Monoclinic InAl2As2Sb from first principles

InAl2As2Sb was modelled from GaAl2As2Sb (Cm; itself made from AlAs by substitution) by replacing Ga by In.

The geometry is from PBE (Quantum ESPRESSO, 50 Ry cutoff) under symmetry constraints. Single-point runs followed with G0W0@PBE (VASP) and LAK (VASP). Values from the machine-learned potential MACE-MPA-0+D3(BJ) follow a separate relaxation.

Computing times, on virtual CPUs of a shared server
Method | k-points | One run
PBE (Quantum ESPRESSO) | 7×7×5 | 4.2 min on 8 CPUs
LAK (VASP) | 7×7×5 | not given
HSE06@PBE (GPAW) | 4×4×3 | not given
G0W0@PBE (VASP) | 3×3×2 | not given
MACE-MPA-0+D3(BJ) | n/a | under 1 s on 1 CPU
One run is the wall time to compute the 6-atom cell from scratch, at fixed geometry with those k-points, plus any analysis of its bands, orbitals and charges, which differs between methods.

The G0W0@PBE gap is rough, as its k-mesh is coarse.

Property | Method and value
Band gap (eV) | PBE gives 0.58, G0W0@PBE gives 1.27, LAK gives 1.43
Formation energy (eV/atom) | PBE gives −0.304, MACE-MPA-0+D3(BJ) gives −0.230
Volume per atom (Å³) | PBE gives 27.46, MACE-MPA-0+D3(BJ) gives 26.28
Bulk modulus (GPa) | MACE-MPA-0+D3(BJ) gives 66
Harmonic-mean electron mass (m_e) | LAK gives 0.103
Harmonic-mean hole mass (m_e) | LAK gives 0.20

In PBE the gap is direct; the valence edge is mainly Sb p and As p; the conduction edge is mainly Al s, As s and In s.

At 0 K, MACE-MPA-0+D3(BJ) finds no imaginary vibration in a supercell of 48 atoms.

The crystal is monoclinic (Cm). Its primitive cell in POSCAR format:
InAl2As2Sb
1.0
7.0443 -2.1357 0.0008
7.0443 2.1357 0.0008
-2.561 0 5.4744
Al In As Sb
2 1 2 1
Direct
0.9938 0.9938 0.9818
0.6651 0.6651 0.6882
0.3418 0.3418 0.3308
0.5061 0.5061 0.7705
0.8345 0.8345 0.0591
0.1588 0.1588 0.4197

In has 3 As at 2.67 to 2.68 and 1 Sb at 2.85 Å.